Relaxed structures: NbSi

The crystal structure of NbSi was changed from Cmmm to Pmm2, zinc blende or NiAs type. The composition was held, and the atoms and the lattice relaxed within each structure's symmetry.

NbSi (Amm2), relaxed in r2SCAN (VASP):
{"group": "Amm2", "cell": {"a": 3.898, "b": 3.371, "c": 4.849}, "sites": [["Nb", "2a", 0, 0, 0.0041], ["Si", "2b", 0.5, 0, 0.3944]]}

NbSi (Amm2), relaxed in PBEsol (GPAW):
{"group": "Amm2", "cell": {"a": 3.978, "b": 3.27, "c": 4.808}, "sites": [["Nb", "2a", 0, 0, 0.0106], ["Si", "2b", 0.5, 0, 0.3879]]}

NbSi (F-43m), unstable to distortion according to a learned potential, relaxed in r2SCAN (VASP):
{"group": "F-43m", "cell": {"a": 5.752}, "sites": [["Nb", "4a", 0, 0, 0], ["Si", "4d", 0.25, 0.25, 0.75]]}

NbSi (F-43m), unstable to distortion according to a learned potential, relaxed in PBEsol (GPAW):
{"group": "F-43m", "cell": {"a": 5.702}, "sites": [["Nb", "4a", 0, 0, 0], ["Si", "4d", 0.25, 0.25, 0.75]]}

NbSi (P63/mmc), unstable to distortion according to a learned potential, relaxed in r2SCAN (VASP):
{"group": "P6_3/mmc", "cell": {"a": 3.048, "c": 7.982}, "sites": [["Nb", "2a", 0, 0, 0], ["Si", "2c", "1/3", "2/3", 0.25]]}

NbSi (P63/mmc), unstable to distortion according to a learned potential, relaxed in PBEsol (GPAW):
{"group": "P6_3/mmc", "cell": {"a": 3.007, "c": 8.033}, "sites": [["Nb", "2a", 0, 0, 0], ["Si", "2c", "1/3", "2/3", 0.25]]}
